Relaxed structures: Ni7Cu3

In Ni7Cu3, every Cu atom was replaced by Li or Zn. Each began in the structure of Ni7Cu3, and the atoms and the lattice relaxed within its symmetry.

Ni7Cu3 (C2/m), spin-polarized, relaxed in BEEF-vdW (VASP):
{"group": "C2/m", "cell": {"a": 12.859, "b": 3.565, "c": 5.057, "beta": 101.19}, "sites": [["Cu", "2c", 0, 0, 0.5], ["Cu", "4i", 0.1997, 0, 0.099], ["Ni", "2a", 0, 0, 0], ["Ni", "4i", 0.0982, 0.5, 0.7978], ["Ni", "4i", 0.1, 0.5, 0.2997], ["Ni", "4i", 0.2, 0, 0.5966]]}

Ni7Li3 (C2/m), spin-polarized, relaxed in BEEF-vdW (VASP):
{"group": "C2/m", "cell": {"a": 12.664, "b": 3.598, "c": 4.999, "beta": 99.76}, "sites": [["Li", "2c", 0, 0, 0.5], ["Li", "4i", 0.1987, 0, 0.0873], ["Ni", "2a", 0, 0, 0], ["Ni", "4i", 0.0955, 0.5, 0.7821], ["Ni", "4i", 0.1022, 0.5, 0.2891], ["Ni", "4i", 0.1986, 0, 0.5812]]}

Ni7Zn3 (C2/m), spin-polarized, relaxed in BEEF-vdW (VASP):
{"group": "C2/m", "cell": {"a": 13.023, "b": 3.675, "c": 5.079, "beta": 104.13}, "sites": [["Ni", "2a", 0, 0, 0], ["Ni", "4i", 0.0996, 0.5, 0.8013], ["Ni", "4i", 0.0996, 0.5, 0.3041], ["Ni", "4i", 0.2009, 0, 0.6013], ["Zn", "2c", 0, 0, 0.5], ["Zn", "4i", 0.1968, 0, 0.1064]]}

Ni7Zn3 (C2/m), held on the lattice of Ni7Cu3, spin-polarized, relaxed in PBEsol (VASP):
{"group": "C2/m", "cell": {"a": 12.572, "b": 3.489, "c": 4.942, "beta": 101.2}, "sites": [["Ni", "2a", 0, 0, 0], ["Ni", "4i", 0.0995, 0.5, 0.8013], ["Ni", "4i", 0.1, 0.5, 0.3043], ["Ni", "4i", 0.2009, 0, 0.6009], ["Zn", "2c", 0, 0, 0.5], ["Zn", "4i", 0.197, 0, 0.1048]]}

Ni7Zn3 (C2/m), held on the lattice of Ni7Cu3, spin-polarized, relaxed in BEEF-vdW (VASP):
{"group": "C2/m", "cell": {"a": 12.858, "b": 3.565, "c": 5.057, "beta": 101.19}, "sites": [["Ni", "2a", 0, 0, 0], ["Ni", "4i", 0.0996, 0.5, 0.8014], ["Ni", "4i", 0.0998, 0.5, 0.3045], ["Ni", "4i", 0.2008, 0, 0.6013], ["Zn", "2c", 0, 0, 0.5], ["Zn", "4i", 0.1968, 0, 0.1056]]}
